Relaxed structures: NiAl7

A uniaxial stress strained NiAl7 along [100]. Positive strain is tensile. The atoms and the rest of the lattice relaxed, so that the only stress is the imposed one.

NiAl7 (Cmmm), -1% uniaxial strain along [100], relaxed in PBE (GPAW):
{"group": "Cmmm", "cell": {"a": 7.594, "b": 11.681, "c": 2.781}, "sites": [["Al", "2a", 0, 0, 0], ["Al", "4i", 0, 0.2323, 0], ["Al", "8q", 0.2193, 0.382, 0.5], ["Ni", "2b", 0, 0.5, 0]]}

NiAl7 (Cmmm), -2% uniaxial strain along [100], relaxed in PBE (GPAW):
{"group": "Cmmm", "cell": {"a": 7.517, "b": 11.809, "c": 2.779}, "sites": [["Al", "2a", 0, 0, 0], ["Al", "4i", 0, 0.2303, 0], ["Al", "8q", 0.2175, 0.3823, 0.5], ["Ni", "2b", 0, 0.5, 0]]}

NiAl7 (Cmmm), -3% uniaxial strain along [100], relaxed in PBE (GPAW):
{"group": "Cmmm", "cell": {"a": 7.441, "b": 11.919, "c": 2.777}, "sites": [["Al", "2a", 0, 0, 0], ["Al", "4i", 0, 0.2288, 0], ["Al", "8q", 0.216, 0.3825, 0.5], ["Ni", "2b", 0, 0.5, 0]]}

NiAl7 (Cmmm), -3% uniaxial strain along [100], other dimensions held, relaxed in PBE (GPAW):
{"group": "Cmmm", "cell": {"a": 7.441, "b": 11.616, "c": 2.779}, "sites": [["Al", "2a", 0, 0, 0], ["Al", "4i", 0, 0.2318, 0], ["Al", "8q", 0.2192, 0.3818, 0.5], ["Ni", "2b", 0, 0.5, 0]]}
